Relaxed structures: Rb2TeSe4

In Rb2TeSe4, a fraction x of the Rb atoms was replaced by Cs. Every composition used one cell of 7 atoms with 2 of these sites, and the atoms and the lattice relaxed.

Rb2TeSe4 (C2/m), relaxed in PBEsol (VASP):
{"group": "C2/m", "cell": {"a": 10.844, "b": 8.613, "c": 5.286, "beta": 117.52}, "sites": [["Rb", "4i", 0.1761, 0.5, 0.3374], ["Se", "8j", 0.0871, 0.2349, 0.7458], ["Te", "2a", 0, 0, 0]]}
